Relaxed structures: ZnO

Films of ZnO with (110) faces were cut to different thicknesses. Each has the bulk's composition, and bare surfaces. The in-plane lattice was held at the bulk's, and all atoms relaxed.

The (110) surface of ZnO (F-43m), 11.5 Å film, relaxed in PBE (VASP):
14
Lattice="4.6288 0 0 0 3.273 0 0 0 22.8192" pbc="T T F"
O 1.216 0 6.494
Zn 2.104 1.637 6.738
Zn 0.02 0 8.084
O 3.511 1.637 8.132
O 1.184 0 9.762
Zn 2.342 1.637 9.788
Zn 0.042 0 11.41
O 3.508 1.637 11.41
Zn 2.342 1.637 13.031
O 1.184 0 13.057
Zn 0.02 0 14.735
O 3.511 1.637 14.687
Zn 2.104 1.637 16.082
O 1.216 0 16.326
